Crystal record: CuIn4Sb (C2/m)

This crystal was derived from AgIn4Sb (C2/m; itself made from In by substitution) by replacing Ag by Cu.

How was it computed?
The geometry is from PBEsol (our DFT code, 420 eV cutoff) under symmetry constraints.

Computing times, on virtual CPUs of a shared AMD EPYC server
Method | k-points | One run
PBEsol (our DFT code) | 8×8×7 | 55 s on 1 CPU
r2SCAN (GPAW) | 8×8×7 | not given
HSE06 (our DFT code) | 7×7×6 | 42 s on 6 CPUs
HISS+SOC (our DFT code) | 7×7×6 | 3.4 min on 16 CPUs
One run is the wall time to compute the 6-atom cell from scratch, at fixed geometry with those k-points, plus any analysis of its bands, orbitals and charges, which differs between methods.

The cell's proportions changed by 62% as it relaxed. A machine-learned potential finds that this structure, once disturbed, distorts and gains at least 50 meV per atom. The plasma energy is the unscreened one, from the bands' slopes on the Fermi surface, which was sampled on a fine grid of its own, and not on the k-mesh. It is not the plasmon's energy, which is shifted by transitions between bands. Among metals that have been measured, Drude fits to optical data mostly come within 10% of such values for simple and noble metals. They are up to about 40% lower for transition metals and their compounds, and lower still for strongly correlated ones. The mean over directions is a root mean square. The product ρλ of resistivity and mean free path follows from the Fermi surface alone, which was sampled on a fine grid of its own, and not on the k-mesh. It assumes one mean free path λ for all electrons, and gives neither ρ nor λ by itself. The smaller it is, the less resistivity a thin film's or wire's surfaces add. As a guide to real films it is rough: among metals that have been measured, fits to resistivity against thickness match it for some, and are larger for most, at times tenfold. The mean over directions is a harmonic one.

Where are the atoms?
data_CuIn4Sb
_symmetry_space_group_name_H-M 'C2/m'
_symmetry_Int_Tables_number 12
_cell_length_a 6.073
_cell_length_b 11.787
_cell_length_c 4.445
_cell_angle_alpha 90
_cell_angle_beta 115.85
_cell_angle_gamma 90
loop_
_atom_site_label
_atom_site_fract_x
_atom_site_fract_y
_atom_site_fract_z
Cu1 0 0.5 0.5
In1 0 0.3703 0
In2 0 0.1863 0.5
Sb1 0 0 0

What does the calculation predict?
Property | PBEsol
Formation energy (eV/atom) | 0.104
Volume per atom (Å³) | 23.86
Drude plasma energy (mean over directions), in eV | 7.03
Resistivity times mean free path, ρλ (mean over directions), in 10⁻¹⁶ Ω m² | 11.1

It has no band gap in PBEsol. It has none in HSE06 or HISS+SOC either. Local-orbital LDA in the program SIESTA has no result, as its relaxation didn't settle in 14 steps. r2SCAN in our DFT code has no result, as its relaxation didn't settle in 14 steps.

What is known of its stability?
At 0 K, PBEsol finds it unstable, with imaginary vibration at the zone centre (down to 29i cm⁻¹). In PBEsol it is unstable against its elements.